Relaxed structures: ZnCdO2

In ZnCdO2, one Cd atom in 8 was replaced by Mg or Al. All runs used one cell of 32 atoms, in which the atoms and the lattice relaxed.

Mg substituting for Cd in ZnCdO2 (P-4m2), 1 in 8, relaxed in PBEsol (VASP):
{"group": "I-42m", "cell": {"a": 9.494, "c": 9.669}, "sites": [["Cd", "2b", 0, 0, 0.5], ["Cd", "4c", 0, 0.5, 0], ["Cd", "8i", 0.2493, 0.2493, 0.9982], ["Mg", "2a", 0, 0, 0], ["O", "8i", 0.1147, 0.1147, 0.8708], ["O", "8i", 0.1251, 0.1251, 0.356], ["O", "16j", 0.124, 0.3726, 0.6444], ["Zn", "16j", 0.0013, 0.2469, 0.7548]]}

Al substituting for Cd in ZnCdO2 (P-4m2), 1 in 8, relaxed in PBEsol (VASP):
{"group": "I-42m", "cell": {"a": 9.532, "c": 9.539}, "sites": [["Al", "2a", 0, 0, 0], ["Cd", "2b", 0, 0, 0.5], ["Cd", "4c", 0, 0.5, 0], ["Cd", "8i", 0.2489, 0.2489, 0.4975], ["O", "8i", 0.106, 0.106, 0.8839], ["O", "8i", 0.1245, 0.1245, 0.3533], ["O", "16j", 0.1231, 0.3698, 0.6459], ["Zn", "16j", 0.0008, 0.2472, 0.2432]]}
